Relaxed structures: Pd5CuGa6

Films of Pd5CuGa6 with (010) faces were cut to different thicknesses. Each has the bulk's composition, and bare surfaces. Indices refer to the conventional cell of the ordered crystal (Cmmm). On the cubic axes of the simpler crystal in which Cu and Pd aren't told apart, (010) is of the type {110}. The in-plane lattice was held at the bulk's, and all atoms relaxed.

Pd5CuGa6 (Cmmm), relaxed in PBEsol:
{"group": "Cmmm", "cell": {"a": 4.321, "b": 13.006, "c": 6.067}, "sites": [["Cu", "2d", 0, 0, 0.5], ["Ga", "4l", 0, 0.5, 0.2556], ["Ga", "8n", 0, 0.1653, 0.2508], ["Pd", "2a", 0, 0, 0], ["Pd", "4i", 0, 0.3337, 0], ["Pd", "4j", 0, 0.3324, 0.5]]}

Pd5CuGa6 (Cmmm), relaxed in r2SCAN+D3(BJ):
{"group": "Cmmm", "cell": {"a": 4.304, "b": 12.983, "c": 6.065}, "sites": [["Cu", "2d", 0, 0, 0.5], ["Ga", "4l", 0, 0.5, 0.2557], ["Ga", "8n", 0, 0.165, 0.2513], ["Pd", "2a", 0, 0, 0], ["Pd", "4i", 0, 0.3332, 0], ["Pd", "4j", 0, 0.3328, 0.5]]}

The (010) surface of Pd5CuGa6 (Cmmm), 6.5 Å film, relaxed in r2SCAN:
12
Lattice="4.3319 0 0 0 6.1007 0 0 0 17.3592" pbc="T T F"
Ga 2.166 1.536 6.396
Ga 2.166 4.565 6.396
Pd 0 0 6.622
Pd 0 3.05 6.595
Pd 2.166 0 8.68
Ga 0 1.548 8.68
Cu 2.166 3.05 8.68
Ga 0 4.552 8.68
Pd 0 0 10.738
Pd 0 3.05 10.764
Ga 2.166 1.536 10.963
Ga 2.166 4.565 10.963

The (010) surface of Pd5CuGa6 (Cmmm), 6.5 Å film, relaxed in PBEsol:
12
Lattice="4.3203 0 0 0 6.0676 0 0 0 17.3592" pbc="T T F"
Ga 2.16 1.528 6.398
Ga 2.16 4.54 6.398
Pd 0 0 6.638
Pd 0 3.034 6.599
Pd 2.16 0 8.68
Ga 0 1.543 8.68
Cu 2.16 3.034 8.68
Ga 0 4.524 8.68
Pd 0 0 10.721
Pd 0 3.034 10.76
Ga 2.16 1.528 10.961
Ga 2.16 4.54 10.961

The (010) surface of Pd5CuGa6 (Cmmm), 6.5 Å film, relaxed in r2SCAN+D3(BJ):
12
Lattice="4.3041 0 0 0 6.0648 0 0 0 17.3592" pbc="T T F"
Ga 2.152 1.527 6.385
Ga 2.152 4.538 6.385
Pd 0 0 6.619
Pd 0 3.032 6.587
Pd 2.152 0 8.68
Ga 0 1.544 8.68
Cu 2.152 3.032 8.68
Ga 0 4.521 8.68
Pd 0 0 10.741
Pd 0 3.032 10.772
Ga 2.152 1.527 10.974
Ga 2.152 4.538 10.974

The (010) surface of Pd5CuGa6 (Cmmm), 13.0 Å film, relaxed in r2SCAN:
24
Lattice="4.3319 0 0 0 6.1007 0 0 0 23.8628" pbc="T T F"
Ga 2.166 1.541 6.358
Ga 2.166 4.559 6.358
Pd 0 0 6.572
Pd 0 3.05 6.552
Ga 0 1.552 8.623
Ga 0 4.549 8.623
Pd 2.166 0 8.714
Cu 2.166 3.05 8.728
Ga 2.166 1.535 10.821
Pd 0 3.05 10.844
Ga 2.166 4.565 10.821
Pd 0 0 10.855
Pd 2.166 0 13.008
Ga 0 1.535 13.042
Pd 2.166 3.05 13.019
Ga 0 4.565 13.042
Pd 0 0 15.149
Cu 0 3.05 15.135
Ga 2.166 1.552 15.239
Ga 2.166 4.549 15.239
Pd 2.166 0 17.291
Pd 2.166 3.05 17.311
Ga 0 1.541 17.505
Ga 0 4.559 17.505

The (010) surface of Pd5CuGa6 (Cmmm), 13.0 Å film, relaxed in PBEsol:
24
Lattice="4.3203 0 0 0 6.0676 0 0 0 23.8628" pbc="T T F"
Ga 2.16 1.53 6.377
Ga 2.16 4.537 6.377
Pd 0 0 6.606
Pd 0 3.034 6.579
Ga 0 1.544 8.649
Ga 0 4.523 8.649
Pd 2.16 0 8.716
Cu 2.16 3.034 8.728
Pd 0 0 10.848
Ga 2.16 1.525 10.825
Ga 2.16 4.543 10.825
Pd 0 3.034 10.858
Pd 2.16 0 13.015
Ga 0 1.525 13.038
Pd 2.16 3.034 13.005
Ga 0 4.543 13.038
Pd 0 0 15.147
Cu 0 3.034 15.135
Ga 2.16 1.544 15.214
Ga 2.16 4.523 15.214
Pd 2.16 0 17.257
Pd 2.16 3.034 17.283
Ga 0 1.53 17.485
Ga 0 4.537 17.485

The (010) surface of Pd5CuGa6 (Cmmm), 13.0 Å film, relaxed in r2SCAN+D3(BJ):
24
Lattice="4.3041 0 0 0 6.0648 0 0 0 23.8628" pbc="T T F"
Ga 2.152 1.531 6.364
Ga 2.152 4.533 6.364
Pd 0 0 6.585
Pd 0 3.032 6.562
Ga 0 1.546 8.638
Ga 0 4.519 8.638
Pd 2.152 0 8.723
Cu 2.152 3.032 8.737
Ga 2.152 1.526 10.823
Ga 2.152 4.538 10.823
Pd 0 0 10.859
Pd 0 3.032 10.852
Pd 2.152 0 13.004
Ga 0 1.526 13.04
Pd 2.152 3.032 13.011
Ga 0 4.538 13.04
Pd 0 0 15.14
Cu 0 3.032 15.126
Ga 2.152 1.546 15.225
Ga 2.152 4.519 15.225
Pd 2.152 0 17.277
Pd 2.152 3.032 17.301
Ga 0 1.531 17.498
Ga 0 4.533 17.498

The (010) surface of Pd5CuGa6 (Cmmm), 19.5 Å film, relaxed in r2SCAN:
36
Lattice="4.3319 0 0 0 6.1007 0 0 0 30.3665" pbc="T T F"
Ga 2.166 1.539 6.354
Ga 2.166 4.562 6.354
Pd 0 3.05 6.543
Pd 0 0 6.574
Ga 0 1.556 8.613
Ga 0 4.545 8.613
Pd 2.166 0 8.709
Cu 2.166 3.05 8.719
Pd 0 0 10.827
Ga 2.166 1.534 10.818
Pd 0 3.05 10.832
Ga 2.166 4.566 10.818
Pd 2.166 0 12.996
Ga 0 1.534 13.035
Pd 2.166 3.05 13.008
Ga 0 4.566 13.035
Pd 0 0 15.183
Ga 2.166 1.554 15.183
Cu 0 3.05 15.183
Ga 2.166 4.547 15.183
Ga 0 1.534 17.331
Ga 0 4.566 17.331
Pd 2.166 0 17.371
Pd 2.166 3.05 17.359
Pd 0 0 19.539
Ga 2.166 1.534 19.548
Pd 0 3.05 19.534
Ga 2.166 4.566 19.548
Cu 2.166 3.05 21.647
Pd 2.166 0 21.658
Ga 0 1.556 21.753
Ga 0 4.545 21.753
Pd 0 0 23.792
Pd 0 3.05 23.824
Ga 2.166 1.539 24.013
Ga 2.166 4.562 24.013

The (010) surface of Pd5CuGa6 (Cmmm), 19.5 Å film, relaxed in PBEsol:
36
Lattice="4.3203 0 0 0 6.0676 0 0 0 30.3665" pbc="T T F"
Ga 2.16 1.528 6.386
Ga 2.16 4.539 6.386
Pd 0 0 6.62
Pd 0 3.034 6.583
Pd 2.16 0 8.725
Ga 0 1.549 8.651
Cu 2.16 3.034 8.734
Ga 0 4.519 8.651
Pd 0 0 10.837
Ga 2.16 1.525 10.836
Ga 2.16 4.543 10.836
Pd 0 3.034 10.864
Pd 2.16 0 13.015
Ga 0 1.523 13.042
Pd 2.16 3.034 13.012
Ga 0 4.545 13.042
Pd 0 0 15.183
Ga 2.16 1.547 15.183
Cu 0 3.034 15.183
Ga 2.16 4.52 15.183
Ga 0 1.523 17.324
Ga 0 4.545 17.324
Pd 2.16 0 17.351
Pd 2.16 3.034 17.354
Pd 0 0 19.53
Ga 2.16 1.525 19.53
Pd 0 3.034 19.503
Ga 2.16 4.543 19.53
Pd 2.16 0 21.641
Cu 2.16 3.034 21.633
Ga 0 1.549 21.715
Ga 0 4.519 21.715
Pd 0 0 23.746
Pd 0 3.034 23.783
Ga 2.16 1.528 23.981
Ga 2.16 4.539 23.981

The (010) surface of Pd5CuGa6 (Cmmm), 19.5 Å film, relaxed in r2SCAN+D3(BJ):
36
Lattice="4.3041 0 0 0 6.0648 0 0 0 30.3665" pbc="T T F"
Ga 2.152 1.529 6.378
Ga 2.152 4.536 6.378
Pd 0 0 6.605
Pd 0 3.032 6.57
Ga 0 1.55 8.644
Ga 0 4.515 8.644
Pd 2.152 0 8.737
Cu 2.152 3.032 8.748
Ga 2.152 1.526 10.838
Ga 2.152 4.539 10.838
Pd 0 0 10.851
Pd 0 3.032 10.857
Pd 2.152 0 13.008
Ga 0 1.526 13.049
Pd 2.152 3.032 13.017
Ga 0 4.539 13.049
Pd 0 0 15.183
Ga 2.152 1.547 15.183
Cu 0 3.032 15.183
Ga 2.152 4.518 15.183
Ga 0 1.526 17.317
Pd 2.152 3.032 17.349
Ga 0 4.539 17.317
Pd 2.152 0 17.359
Pd 0 0 19.515
Ga 2.152 1.526 19.529
Pd 0 3.032 19.509
Ga 2.152 4.539 19.529
Pd 2.152 0 21.63
Cu 2.152 3.032 21.619
Ga 0 1.55 21.723
Ga 0 4.515 21.723
Pd 0 0 23.761
Pd 0 3.032 23.796
Ga 2.152 1.529 23.988
Ga 2.152 4.536 23.988
